Relaxed structures: InGa6As4Sb3

In InGa6As4Sb3, every As atom was replaced by N or P. Each began in the structure of InGa6As4Sb3, and the atoms and the lattice relaxed within its symmetry.

InGa6As4Sb3 (Cm), relaxed in PBEsol (VASP):
{"group": "Cm", "cell": {"a": 13.902, "b": 4.18, "c": 12.524, "beta": 95.59}, "sites": [["As", "2a", 0.0337, 0, 0.3951], ["As", "2a", 0.1029, 0.5, 0.6726], ["As", "2a", 0.1724, 0, 0.9467], ["As", "2a", 0.4785, 0, 0.1114], ["Ga", "2a", 0.0105, 0, 0.0115], ["Ga", "2a", 0.0649, 0.5, 0.2936], ["Ga", "2a", 0.1336, 0, 0.5709], ["Ga", "2a", 0.2036, 0.5, 0.8467], ["Ga", "2a", 0.3635, 0.5, 0.4307], ["Ga", "2a", 0.4353, 0, 0.72], ["In", "2a", 0.2905, 0, 0.1239], ["Sb", "2a", 0.2472, 0.5, 0.254], ["Sb", "2a", 0.3201, 0, 0.5412], ["Sb", "2a", 0.3932, 0.5, 0.8319]]}

InGa6N4Sb3 (Cm), unstable to distortion according to a learned potential, relaxed in PBEsol (VASP):
{"group": "Cm", "cell": {"a": 13.984, "b": 3.242, "c": 11.165, "beta": 92.69}, "sites": [["Ga", "2a", 0.0814, 0.5, 0.3261], ["Ga", "2a", 0.0955, 0, 0.5789], ["Ga", "2a", 0.099, 0, 0.0805], ["Ga", "2a", 0.1276, 0.5, 0.8372], ["Ga", "2a", 0.397, 0.5, 0.386], ["Ga", "2a", 0.4283, 0, 0.705], ["In", "2a", 0.3934, 0, 0.0796], ["N", "2a", 0.0404, 0, 0.4118], ["N", "2a", 0.0438, 0.5, 0.1515], ["N", "2a", 0.0651, 0.5, 0.6703], ["N", "2a", 0.101, 0, 0.9135], ["Sb", "2a", 0.2504, 0.5, 0.2158], ["Sb", "2a", 0.2914, 0, 0.5361], ["Sb", "2a", 0.336, 0.5, 0.8578]]}

InGa6P4Sb3 (Cm), relaxed in PBEsol (VASP):
{"group": "Cm", "cell": {"a": 13.615, "b": 4.077, "c": 12.21, "beta": 95.53}, "sites": [["Ga", "2a", 0.0152, 0, 0.0185], ["Ga", "2a", 0.0625, 0.5, 0.2958], ["Ga", "2a", 0.1293, 0, 0.5716], ["Ga", "2a", 0.1981, 0.5, 0.8454], ["Ga", "2a", 0.367, 0.5, 0.4277], ["Ga", "2a", 0.4384, 0, 0.7215], ["In", "2a", 0.2936, 0, 0.1145], ["P", "2a", 0.0342, 0, 0.396], ["P", "2a", 0.1015, 0.5, 0.6719], ["P", "2a", 0.1702, 0, 0.9441], ["P", "2a", 0.4811, 0, 0.1143], ["Sb", "2a", 0.2469, 0.5, 0.2496], ["Sb", "2a", 0.3193, 0, 0.5416], ["Sb", "2a", 0.3927, 0.5, 0.8373]]}

InGa6P4Sb3 (Cm), held on the lattice of InGa6As4Sb3, relaxed in r2SCAN (VASP):
{"group": "Cm", "cell": {"a": 13.942, "b": 4.19, "c": 12.56, "beta": 95.6}, "sites": [["Ga", "2a", 0.0141, 0, 0.016], ["Ga", "2a", 0.0625, 0.5, 0.2939], ["Ga", "2a", 0.1299, 0, 0.5718], ["Ga", "2a", 0.1986, 0.5, 0.8472], ["Ga", "2a", 0.367, 0.5, 0.4283], ["Ga", "2a", 0.4381, 0, 0.7201], ["In", "2a", 0.2928, 0, 0.1182], ["P", "2a", 0.0335, 0, 0.3959], ["P", "2a", 0.1017, 0.5, 0.6736], ["P", "2a", 0.1709, 0, 0.9466], ["P", "2a", 0.48, 0, 0.1129], ["Sb", "2a", 0.2475, 0.5, 0.2509], ["Sb", "2a", 0.3202, 0, 0.5404], ["Sb", "2a", 0.3932, 0.5, 0.8341]]}

InGa6P4Sb3 (Cm), held on the lattice of InGa6As4Sb3, relaxed in PBEsol (VASP):
{"group": "Cm", "cell": {"a": 13.902, "b": 4.18, "c": 12.523, "beta": 95.59}, "sites": [["Ga", "2a", 0.0143, 0, 0.0165], ["Ga", "2a", 0.0621, 0.5, 0.2942], ["Ga", "2a", 0.1296, 0, 0.5718], ["Ga", "2a", 0.1986, 0.5, 0.847], ["Ga", "2a", 0.3671, 0.5, 0.4282], ["Ga", "2a", 0.4384, 0, 0.7203], ["In", "2a", 0.2929, 0, 0.1176], ["P", "2a", 0.0337, 0, 0.3959], ["P", "2a", 0.1018, 0.5, 0.6733], ["P", "2a", 0.171, 0, 0.9464], ["P", "2a", 0.48, 0, 0.113], ["Sb", "2a", 0.2473, 0.5, 0.2505], ["Sb", "2a", 0.32, 0, 0.5406], ["Sb", "2a", 0.3932, 0.5, 0.8347]]}
